Relaxed structures: MgCdZnO3

The Mg and Zn atoms of MgCdZnO3 were arranged in different patterns on the sites that they share. All patterns used one cell of 12 atoms with 4 of these sites, and the atoms and the lattice relaxed.

MgCdZnO3 (P-3m1), P-3m1 order with 0% unlike pairs, relaxed in PBEsol (VASP):
{"group": "P-3m1", "cell": {"a": 3.097, "c": 15.444}, "sites": [["Cd", "2c", 0, 0, 0.2488], ["Mg", "2d", "1/3", "2/3", 0.9222], ["O", "1a", 0, 0, 0], ["O", "1b", 0, 0, 0.5], ["O", "2d", "1/3", "2/3", 0.1516], ["O", "2d", "1/3", "2/3", 0.6546], ["Zn", "2d", "1/3", "2/3", 0.4217]]}
